Relaxed structures: LaYScAlO6

Biaxial strain was applied to LaYScAlO6 in the (10-10) plane. Positive strain is tensile. The atoms and the rest of the lattice relaxed, so that the only stress is the imposed one.

LaYScAlO6 (R3), relaxed in r2SCAN (VASP):
{"group": "R3", "cell": {"a": 5.53, "c": 13.338}, "sites": [["Al", "3a", 0, 0, 0.0011], ["La", "3a", 0, 0, 0.2511], ["O", "9b", 0.0175, 0.415, 0.7458], ["O", "9b", 0.1073, 0.7483, 0.5802], ["Sc", "3a", 0, 0, 0.5001], ["Y", "3a", 0, 0, 0.77]]}

LaYScAlO6 (R3), +0.8% biaxial strain in the (10-10) plane, relaxed in r2SCAN (VASP):
10
Lattice="-4.4827 -2.7868 -1.5883 -4.4825 0 3.1759 -4.4827 2.7868 -1.5882" pbc="T T T"
O -7.806 0.405 -1.707
O -5.541 -1.202 -1.286
O -5.546 1.726 -0.389
Y -10.374 0.006 -0.006
Sc -6.724 0 0.001
La -3.387 -0.008 0.001
Al -0.017 0 0.002
O -7.79 -1.706 0.513
O -7.794 1.303 1.202
O -5.536 -0.525 1.667

LaYScAlO6 (R3), +0.8% biaxial strain in the (10-10) plane, relaxed in PBE (VASP):
10
Lattice="-4.5277 -2.8038 -1.5962 -4.529 -0.0001 3.1964 -4.5277 2.804 -1.5964" pbc="T T T"
O -7.87 0.422 -1.717
O -5.589 -1.194 -1.299
O -5.597 1.739 -0.373
Y -10.511 0.006 -0.001
Sc -6.793 0 0.003
La -3.438 -0.009 0.002
Al -0.023 0 0.002
O -7.858 -1.725 0.504
O -7.862 1.303 1.224
O -5.589 -0.543 1.673

LaYScAlO6 (R3), +1.6% biaxial strain in the (10-10) plane, relaxed in r2SCAN (VASP):
10
Lattice="-4.5177 -2.8087 -1.5781 -4.5192 -0.0005 3.1613 -4.5177 2.8092 -1.5789" pbc="T T T"
O -7.869 0.411 -1.693
O -5.575 -1.205 -1.278
O -5.589 1.739 -0.384
Y -10.474 0.012 -0.006
Sc -6.777 0 0.005
La -3.43 -0.018 0.002
Al -0.019 0 0.004
O -7.841 -1.723 0.512
O -7.849 1.317 1.2
O -5.572 -0.532 1.657

LaYScAlO6 (R3), +1.6% biaxial strain in the (10-10) plane, relaxed in PBE (VASP):
10
Lattice="-4.5627 -2.8259 -1.5851 -4.5668 -0.0004 3.1826 -4.5627 2.8264 -1.5859" pbc="T T T"
O -7.932 0.428 -1.703
O -5.62 -1.195 -1.289
O -5.639 1.753 -0.366
Y -10.612 0.011 0.001
Sc -6.847 0 0.009
La -3.488 -0.02 0.004
Al -0.025 0 0.005
O -7.909 -1.742 0.504
O -7.919 1.315 1.224
O -5.624 -0.549 1.663

LaYScAlO6 (R3), +2.4% biaxial strain in the (10-10) plane, relaxed in r2SCAN (VASP):
10
Lattice="-4.5525 -2.8309 -1.5684 -4.5561 -0.0004 3.1476 -4.5525 2.8312 -1.5691" pbc="T T T"
O -7.931 0.416 -1.68
O -5.61 -1.209 -1.271
O -5.632 1.752 -0.378
Y -10.574 0.017 -0.005
Sc -6.83 0 0.01
La -3.475 -0.027 0.005
Al -0.021 -0.001 0.007
O -7.893 -1.74 0.512
O -7.905 1.329 1.2
O -5.606 -0.538 1.647

LaYScAlO6 (R3), +2.4% biaxial strain in the (10-10) plane, relaxed in PBE (VASP):
10
Lattice="-4.5973 -2.848 -1.5728 -4.6054 -0.0008 3.1702 -4.5973 2.8488 -1.5743" pbc="T T T"
O -7.993 0.432 -1.687
O -5.648 -1.194 -1.278
O -5.681 1.766 -0.357
Y -10.713 0.016 0.006
Sc -6.902 0 0.017
La -3.542 -0.031 0.006
Al -0.028 -0.001 0.009
O -7.961 -1.758 0.505
O -7.975 1.326 1.227
O -5.657 -0.556 1.655

LaYScAlO6 (R3), +2.4% biaxial strain in the (10-10) plane, other dimensions held, relaxed in r2SCAN (VASP):
10
Lattice="-4.5537 -2.831 -1.5962 -4.5537 0 3.1924 -4.5537 2.831 -1.5962" pbc="T T T"
O -7.918 0.422 -1.72
O -5.615 -1.209 -1.297
O -5.632 1.759 -0.383
Y -10.586 0.01 -0.008
Sc -6.83 0 0.002
La -3.461 -0.018 0.002
Al -0.023 0 0.005
O -7.894 -1.747 0.507
O -7.902 1.324 1.221
O -5.615 -0.541 1.673

LaYScAlO6 (R3), +2.4% biaxial strain in the (10-10) plane, other dimensions held, relaxed in PBE (VASP):
10
Lattice="-4.6 -2.8484 -1.606 -4.6 0 3.212 -4.6 2.8484 -1.606" pbc="T T T"
O -7.984 0.439 -1.732
O -5.658 -1.197 -1.313
O -5.682 1.772 -0.368
Y -10.724 0.009 -0.008
Sc -6.901 -0.001 0.003
La -3.525 -0.02 0.001
Al -0.031 0 0.006
O -7.961 -1.766 0.494
O -7.97 1.322 1.243
O -5.663 -0.559 1.674
